Tetragonal Ti2PdNiZn2In2 from first principles

Ti2PdNiZn2In2 was modelled from Zr2PdNiCu2In2 (P-4m2) by replacing Cu by Zn, then replacing Zr by Ti.

The DFT code relaxed the cell in r2SCAN, with the DFT code's soft PAW datasets, plane waves to 500 eV, Gaussian smearing of 0.1 eV. A copy was also relaxed with the hybrid HSE06, the machine-learned potential MACE-MPA-0 and the hybrid HISS.

Computing times, on virtual CPUs of a shared AMD EPYC server
Method | k-points | One run
r2SCAN | 8×8×6 | 84 s on 1 CPU
r2SCAN+rVV10 | 8×8×6 | 48 s on 1 CPU
HSE06 | 7×7×5 | 78 s on 4 CPUs
HISS | 7×7×5 | 98 s on 4 CPUs
MACE-MPA-0 | n/a | under 1 s on 1 CPU
One run is the wall time to compute the 8-atom cell from scratch, at fixed geometry with those k-points, plus any analysis of its bands, orbitals and charges, which differs between methods.

The properties listed below are for a state with no moment on Ni. HSE06 tends to make a metal's bands too wide and its moments too large, so a GGA is often nearer to measurement. HISS tends to make a metal's bands too wide and its moments too large, so a GGA is often nearer to measurement. HISS is a doubly range-separated hybrid on PBE, with exact exchange only at middle range. The density of states is a broadened average over interpolated bands, and can be 20% or more from the value at the Fermi level itself.

{"space_group": "P-4m2 (No. 115)", "abc_angstrom": [4.441, 4.441, 6.371], "angles": [90, 90, 90], "sites": [["Ni", "1a", 0, 0, 0], ["Zn", "1b", 0.5, 0.5, 0], ["Zn", "1d", 0, 0, 0.5], ["Ti", "2g", 0, 0.5, 0.2393], ["Pd", "1c", 0.5, 0.5, 0.5], ["In", "2g", 0.5, 0, 0.2429]]}

Property | r2SCAN | HSE06 | MACE-MPA-0 | HISS
Formation energy (eV/atom) | −0.301 | −0.317 | −0.259 | n/a
Volume per atom (Å³) | 15.70 | 15.78 | 15.97 | 15.59
Bulk modulus (GPa) | n/a | 129 | n/a | 136
Density of states at E_F (states/eV per atom) | 0.48 | 0.35 | n/a | 0.32
Highest phonon at Γ (cm⁻¹) | 254 | n/a | 236 | n/a

It has no band gap in r2SCAN. It has none in HSE06 or HISS either.

At 0 K, r2SCAN finds a vibration that is very soft or unstable, though HSE06 finds no imaginary vibration at the zone centre.